Relaxed structures: NbRh6Ge6

In NbRh6Ge6, every Rh atom was replaced by Co or Ir. Each began in the structure of NbRh6Ge6, and the atoms and the lattice relaxed within its symmetry.

NbCo6Ge6 (P6/mmm), held on the lattice of NbRh6Ge6, relaxed in PBEsol:
{"group": "P6/mmm", "cell": {"a": 5.351, "c": 7.849}, "sites": [["Co", "6i", 0, 0.5, 0.2479], ["Ge", "2c", "1/3", "2/3", 0], ["Ge", "2d", "1/3", "2/3", 0.5], ["Ge", "2e", 0, 0, 0.3332], ["Nb", "1a", 0, 0, 0]]}
